Au2HfS2Se (C2/m)

Au2HfS2Se was built from Cu2HfS2Se (C2/m) by replacing Cu by Au.

We optimised the atoms and lattice with plane-wave PBEsol in GPAW, keeping the symmetry. We then ran the hybrid HSE06 (VASP) and r2SCAN (VASP) on the result. For comparison we relaxed it with the machine-learned potential PET-OMAD-S.

Computing times, on virtual CPUs of a shared Intel Xeon server
Method | k-points | One run
PBEsol (GPAW) | 6×3×6 | 2.9 min on 8 CPUs
r2SCAN (VASP) | 6×3×6 | not given
r2SCANh (VASP) | 3×2×3 | not given
HSE06 (VASP) | 3×2×3 | not given
PET-OMAD-S | n/a | under 1 s on 1 CPU
One run is the wall time to compute the 12-atom cell from scratch, at fixed geometry with those k-points, plus any analysis of its bands, orbitals and charges, which differs between methods.

An atom moved by 1.0 Å as the cell relaxed, so its bonds may not be those that it was built with. The cell's proportions changed by 30% as it relaxed. A machine-learned potential finds that this structure, once disturbed, distorts and gains at least 44 meV per atom. The formation energy's elemental references include the S8 molecule.

data_Au2HfS2Se
_symmetry_space_group_name_H-M 'C2/m'
_symmetry_Int_Tables_number 12
_cell_length_a 18.734
_cell_length_b 3.79
_cell_length_c 8.517
_cell_angle_alpha 90
_cell_angle_beta 103.9
_cell_angle_gamma 90
loop_
_atom_site_label
_atom_site_fract_x
_atom_site_fract_y
_atom_site_fract_z
S1 0.0883 0 0.854
S2 0.6169 0 0.2938
Au1 0.0437 0 0.1544
Au2 0.3026 0 0.4528
Se1 0.2523 0 0.1615
Hf1 0.6481 0 0.032

Property | Method and value
Band gap (eV) | PBEsol gives 0.15, HSE06 gives 0.98, r2SCAN gives 0.34
Formation energy (eV/atom) | PBEsol gives −0.634, PET-OMAD-S gives −0.642
Volume per atom (Å³) | PBEsol gives 24.46, PET-OMAD-S gives 23.76
Harmonic-mean electron mass (m_e) | r2SCAN gives 0.544

LMBJ in the program VASP has no result, as it failed a test of convergence.

At 0 K, PET-OMAD-S finds a vibration that is very soft or unstable.